Relaxed structures: TiMo2ReS8

A uniaxial stress strained TiMo2ReS8 along [100]. Positive strain is tensile. Indices refer to the conventional cell of the ordered crystal (Imm2). On the hexagonal axes of the simpler crystal in which Ti and Re aren't told apart, [100] is of the type <11-20>. The atoms and the rest of the lattice relaxed, so that the only stress is the imposed one.

TiMo2ReS8 (Imm2), relaxed in vdW-DF-C09 (SIESTA):
{"group": "Imm2", "cell": {"a": 3.162, "b": 23.865, "c": 5.518}, "sites": [["Mo", "4d", 0, 0.25, 0.6661], ["Re", "2a", 0, 0, 0.3379], ["S", "4d", 0, 0.0655, 0.6649], ["S", "4d", 0, 0.1842, 0.3333], ["S", "4d", 0, 0.3157, 0.3331], ["S", "4d", 0, 0.436, 0.671], ["Ti", "2b", 0, 0.5, 0.3255]]}

TiMo2ReS8 (Imm2), -0.5% uniaxial strain along [100], relaxed in PBE+D3(BJ) (VASP):
{"group": "Imm2", "cell": {"a": 3.14, "b": 23.86, "c": 5.513}, "sites": [["Mo", "4d", 0, 0.25, 0.666], ["Re", "2a", 0, 0, 0.338], ["S", "4d", 0, 0.0652, 0.6648], ["S", "4d", 0, 0.1846, 0.3335], ["S", "4d", 0, 0.3153, 0.3334], ["S", "4d", 0, 0.4364, 0.6705], ["Ti", "2b", 0, 0.5, 0.3256]]}

TiMo2ReS8 (Imm2), -0.5% uniaxial strain along [100], relaxed in vdW-DF-C09 (SIESTA):
{"group": "Imm2", "cell": {"a": 3.146, "b": 23.888, "c": 5.525}, "sites": [["Mo", "4d", 0, 0.25, 0.6661], ["Re", "2a", 0, 0, 0.3379], ["S", "4d", 0, 0.0655, 0.6645], ["S", "4d", 0, 0.1842, 0.3337], ["S", "4d", 0, 0.3157, 0.3335], ["S", "4d", 0, 0.436, 0.6705], ["Ti", "2b", 0, 0.5, 0.3255]]}

TiMo2ReS8 (Imm2), +0.5% uniaxial strain along [100], relaxed in PBE+D3(BJ) (VASP):
{"group": "Imm2", "cell": {"a": 3.172, "b": 23.824, "c": 5.501}, "sites": [["Mo", "4d", 0, 0.25, 0.6657], ["Re", "2a", 0, 0, 0.3383], ["S", "4d", 0, 0.0651, 0.6657], ["S", "4d", 0, 0.1847, 0.3325], ["S", "4d", 0, 0.3152, 0.3323], ["S", "4d", 0, 0.4365, 0.6718], ["Ti", "2b", 0, 0.5, 0.3258]]}

TiMo2ReS8 (Imm2), +0.5% uniaxial strain along [100], relaxed in vdW-DF-C09 (SIESTA):
{"group": "Imm2", "cell": {"a": 3.178, "b": 23.847, "c": 5.512}, "sites": [["Mo", "4d", 0, 0.25, 0.3343], ["Re", "2a", 0, 0, 0.6618], ["S", "4d", 0, 0.0654, 0.3345], ["S", "4d", 0, 0.1843, 0.6675], ["S", "4d", 0, 0.3156, 0.6676], ["S", "4d", 0, 0.436, 0.3282], ["Ti", "2b", 0, 0.5, 0.6742]]}

TiMo2ReS8 (Imm2), +1% uniaxial strain along [100], relaxed in PBE+D3(BJ) (VASP):
{"group": "Imm2", "cell": {"a": 3.187, "b": 23.807, "c": 5.495}, "sites": [["Mo", "4d", 0, 0.25, 0.6654], ["Re", "2a", 0, 0, 0.3385], ["S", "4d", 0, 0.065, 0.6663], ["S", "4d", 0, 0.1847, 0.3319], ["S", "4d", 0, 0.3152, 0.3317], ["S", "4d", 0, 0.4365, 0.6725], ["Ti", "2b", 0, 0.5, 0.326]]}

TiMo2ReS8 (Imm2), +1% uniaxial strain along [100], relaxed in vdW-DF-C09 (SIESTA):
{"group": "Imm2", "cell": {"a": 3.194, "b": 23.827, "c": 5.505}, "sites": [["Mo", "4d", 0, 0.25, 0.3345], ["Re", "2a", 0, 0, 0.6616], ["S", "4d", 0, 0.0654, 0.3339], ["S", "4d", 0, 0.1843, 0.6681], ["S", "4d", 0, 0.3156, 0.6682], ["S", "4d", 0, 0.4361, 0.3275], ["Ti", "2b", 0, 0.5, 0.674]]}

TiMo2ReS8 (Imm2), +1% uniaxial strain along [100], other dimensions held, relaxed in PBE+D3(BJ) (VASP):
{"group": "Imm2", "cell": {"a": 3.187, "b": 23.839, "c": 5.508}, "sites": [["Mo", "4d", 0, 0.25, 0.6656], ["Re", "2a", 0, 0, 0.3383], ["S", "4d", 0, 0.0649, 0.6658], ["S", "4d", 0, 0.1849, 0.3322], ["S", "4d", 0, 0.3151, 0.332], ["S", "4d", 0, 0.4366, 0.6722], ["Ti", "2b", 0, 0.5, 0.3258]]}

TiMo2ReS8 (Imm2), +1% uniaxial strain along [100], other dimensions held, relaxed in vdW-DF-C09 (SIESTA):
{"group": "Imm2", "cell": {"a": 3.194, "b": 23.866, "c": 5.518}, "sites": [["Mo", "4d", 0, 0.25, 0.3344], ["Re", "2a", 0, 0, 0.6617], ["S", "4d", 0, 0.0652, 0.3343], ["S", "4d", 0, 0.1844, 0.6678], ["S", "4d", 0, 0.3155, 0.6679], ["S", "4d", 0, 0.4362, 0.3277], ["Ti", "2b", 0, 0.5, 0.6742]]}
